Trigonal RbIrTe2 from first principles

The starting structure is a calculated one from the Alexandria database (agm005749939).

How was it computed?
r2SCAN: meta-GGA DFT (VASP), gave the structure
HSE06: hybrid DFT (VASP), at the r2SCAN geometry
PBEsol: plane-wave DFT (GPAW), relaxed for itself
PET-OMAD-S: machine-learned potential, relaxed for itself

Computing times, on virtual CPUs of a shared AMD EPYC server
Method | k-points | One run
r2SCAN (VASP) | 8×8×8 | not given
r2SCAN (GPAW) | 8×8×8 | 5.2 min on 6 CPUs
PBEsol (GPAW) | 8×8×8 | 3.7 min on 2 CPUs
SCAN (VASP) | 8×8×8 | not given
TASK (VASP) | 8×8×8 | not given
HSE06 (VASP) | 4×4×4 | not given
PET-OMAD-S | n/a | under 1 s on 1 CPU
One run is the wall time to compute the 4-atom cell from scratch, at fixed geometry with those k-points, plus any analysis of its bands, orbitals and charges, which differs between methods. Semilocal runs correct the energies, forces and stresses of HSE06 (VASP) for a coarse k-mesh, and a single run's time leaves them out.

Spin-orbit coupling is left out of the properties listed below, though the crystal holds Ir and Te. The HSE06 k-mesh is coarse, which can put its gap about 0.1 eV off.

What does the calculation predict?
Property | Method and value
Band gap (eV) | r2SCAN gives 1.09, HSE06 gives 1.54, PBEsol gives 0.78
Formation energy (eV/atom) | r2SCAN gives −0.633, PBEsol gives −0.506, PET-OMAD-S gives −0.460
Volume per atom (Å³) | r2SCAN gives 29.52, PBEsol gives 28.53, PET-OMAD-S gives 28.72
Bulk modulus (GPa) | PBEsol gives 49, PET-OMAD-S gives 48
Harmonic-mean electron mass (m_e) | r2SCAN gives 0.249, HSE06 gives 0.243, PBEsol gives 0.207
Harmonic-mean hole mass (m_e) | HSE06 gives 0.60

In r2SCAN the gap is indirect; the valence edge is mainly Ir d and Te p; the conduction edge is mainly Ir d. WC in the program Quantum ESPRESSO disagrees on the harmonic-mean hole mass, giving 1.04 m_e.

What is known of its stability?
At 0 K, PBEsol finds no imaginary vibration at the zone centre, though PET-OMAD-S finds it unstable, with imaginary vibration in a supercell of 16 atoms (down to 33i cm⁻¹).

Where are the atoms?
The crystal is trigonal (R-3m). Its primitive cell in POSCAR format:
RbIrTe2
1.0
2.0673 3.5806 0
-2.0673 3.5806 0
0 -2.3871 7.9774
Rb Te Ir
1 2 1
Direct
0 0 0
0.22 0.22 0.66
0.78 0.78 0.34
0.5 0.5 0.5

Rb has 6 Te at 3.61 Å.